Computed properties of YGa3Al2N6 (P-4m2)

This crystal was modelled from ScGa3Al2N6 (P-4m2; itself made from GaAlN2 by substitution) by replacing Sc by Y.

Method
We optimised the atoms and lattice with plane-wave r2SCAN in VASP, keeping the symmetry. We then ran the hybrid HSE06 (VASP) on the result. For comparison we relaxed it with PBEsol (VASP) and the machine-learned potential PET-OMAD-S.

Computing times, on virtual CPUs of a shared Intel Xeon server
Method | k-points | One run
r2SCAN (VASP) | 8×8×2 | 4.5 min on 1 CPU
PBEsol (VASP) | 8×8×2 | 2.3 min on 1 CPU
LAK (VASP) | 8×8×2 | 6.6 min on 1 CPU
B3LYP (VASP) | 4×4×1 | 7.5 min on 2 CPUs
HSE06 (VASP) | 4×4×1 | 8.3 min on 2 CPUs
PET-OMAD-S | n/a | under 1 s on 1 CPU
One run is the wall time to compute the 12-atom cell from scratch, at fixed geometry with those k-points, plus any analysis of its bands, orbitals and charges, which differs between methods.

Properties
Property | Method and value
Band gap (eV) | r2SCAN gives 2.07, HSE06 gives 2.82, PBEsol gives 1.66
Formation energy (eV/atom) | r2SCAN gives −1.078, PBEsol gives −0.978, PET-OMAD-S gives −0.971
Volume per atom (Å³) | r2SCAN gives 12.04, PBEsol gives 11.99, PET-OMAD-S gives 12.01
Mean static permittivity | PBEsol gives 11.3
Harmonic-mean electron mass (m_e) | r2SCAN gives 0.285, PBEsol gives 0.258
Long-wavelength refractive index | PBEsol gives 2.45

In r2SCAN the gap is indirect; the valence edge is mainly N p.

Stability
At 0 K, PBEsol finds it unstable against strain.

Structure
The crystal is tetragonal (P-4m2). Its primitive cell in POSCAR format:
YGa3Al2N6
1.0
3.2434 0 0
0 3.2434 0
0 0 13.7313
N Al Y Ga
6 2 1 3
Direct
0.5 0 0.1082
0 0.5 0.8918
0.5 0 0.4185
0 0.5 0.2717
0.5 0 0.7283
0 0.5 0.5815
0.5 0.5 0.3449
0.5 0.5 0.6551
0.5 0.5 0
0 0 0.8101
0 0 0.1899
0 0 0.5

Y has 4 N at 2.20 Å; Al has 4 N at 1.91 Å; Ga has 4 N at 1.97 Å.